Relaxed structures: PdPbBi

Biaxial strain was applied to PdPbBi in the (001) plane. Positive strain is tensile. The atoms and the rest of the lattice relaxed, so that the only stress is the imposed one.

PdPbBi (I4mm), +0.5% biaxial strain in the (001) plane, relaxed in PBE+D3(BJ) (VASP):
{"group": "I4mm", "cell": {"a": 3.38, "c": 12.664}, "sites": [["Bi", "2a", 0, 0, 0.3634], ["Pb", "2a", 0, 0, 0.6407], ["Pd", "2a", 0, 0, 0.996]]}

PdPbBi (I4mm), +1% biaxial strain in the (001) plane, relaxed in PBE+D3(BJ) (VASP):
{"group": "I4mm", "cell": {"a": 3.396, "c": 12.602}, "sites": [["Bi", "2a", 0, 0, 0.3636], ["Pb", "2a", 0, 0, 0.6406], ["Pd", "2a", 0, 0, 0.9958]]}

PdPbBi (I4mm), +1.5% biaxial strain in the (001) plane, relaxed in PBE+D3(BJ) (VASP):
{"group": "I4mm", "cell": {"a": 3.413, "c": 12.541}, "sites": [["Bi", "2a", 0, 0, 0.3638], ["Pb", "2a", 0, 0, 0.6406], ["Pd", "2a", 0, 0, 0.9956]]}

PdPbBi (I4mm), +1.5% biaxial strain in the (001) plane, other dimensions held, relaxed in PBE+D3(BJ) (VASP):
{"group": "I4mm", "cell": {"a": 3.413, "c": 12.727}, "sites": [["Bi", "2a", 0, 0, 0.3651], ["Pb", "2a", 0, 0, 0.6395], ["Pd", "2a", 0, 0, 0.9954]]}
